Crystal record: Sr2FeO3H (Immm)

Sr2FeO3H was built from Sr2VO3H (Immm) by replacing V by Fe.

Method
Structure relaxed by r2SCAN in our DFT code. Also run on that structure: rVV10+U (VASP; U = 4 eV on V d, U = 3 eV on Cr d, U = 5.3 eV on Fe d, U = 5 eV on Co d). Relaxed separately: PBEsol (our DFT code).

Computing times, on virtual CPUs of a shared AMD EPYC server
Method | k-points | One run
r2SCAN (our DFT code) | 11×11×11 | 2.4 min on 1 CPU
PBEsol (our DFT code) | 11×11×11 | 85 s on 1 CPU
rVV10+U (VASP) | 11×11×11 | not given
rMS-RPBEl (VASP) | 11×11×11 | not given
r2SCAN+rVV10 (VASP) | 11×11×11 | not given
HSE12s (our DFT code) | 9×9×9 | 61 s on 12 CPUs
HSE06 (our DFT code) | 9×9×9 | 58 s on 12 CPUs
HSE06 (VASP) | 6×6×6 | not given
PBEsol+DMFT (w2dynamics) | 10×10×10 | not given
One run is the wall time to compute the 7-atom cell from scratch, at fixed geometry with those k-points, plus any analysis of its bands, orbitals and charges, which differs between methods. DMFT's k-points and times are for primitive cells, which can have fewer atoms, and one run covers its bands and all the iterations of its loop.

r2SCAN tends to overstate a metal's moments. The density of states is a broadened average over interpolated bands, and can be 20% or more from the value at the Fermi level itself. Bulk Sr2FeO3H was computed with parallel spins. At its relaxed geometry under PBEsol, the lower of two antiparallel starts ends within 15 meV per magnetic atom, so the true order is left open. That test may not hold for r2SCAN, which finds much larger moments.

Structure
The crystal is orthorhombic (Immm). Its primitive cell in extended XYZ format, in Å:
7
Lattice="-3.6569 0 0 0 3.8777 0 1.8285 -1.9388 -6.3483" pbc="T T T"
H -1.828 0 0
O 0 1.939 0
O -1.828 1.939 -4.351
O 0 0 -1.997
Fe 0 0 0
Sr -1.828 1.939 -1.853
Sr 0 0 -4.495

Properties
Formation energy (eV/atom): r2SCAN gives −2.118
Spin moment per atom (μB): r2SCAN gives 0.58, PBEsol gives 0.31, rVV10+U gives 0.71
Volume per atom (Å³): r2SCAN gives 12.86
Bulk modulus (GPa): r2SCAN gives 107
Density of states at E_F (states/eV per atom): r2SCAN gives 0.18, PBEsol gives 0.56, rVV10+U gives 0.05
Shear modulus (GPa): r2SCAN gives 59

It has no band gap in r2SCAN. Dynamical mean-field theory (PBEsol+DMFT in w2dynamics; U = 7.2 eV and J = 0.82 eV on Fe d; a static U of 8 eV on O p) describes the paramagnet at 600 K. Such results depend on U and J, and a gap is typically 0.6 eV off. The paramagnet is an insulator, whose states are 37% Fe d just below the gap and 92% just above. It has a gap of about 1.5 eV and unscreened d moments of up to 4.5 μB.

Stability
At 0 K, PBEsol finds no imaginary vibration at the zone centre, though the machine-learned potential SevenNet-l3i5 finds it unstable, with imaginary vibration in a supercell of 56 atoms (down to 301i cm⁻¹).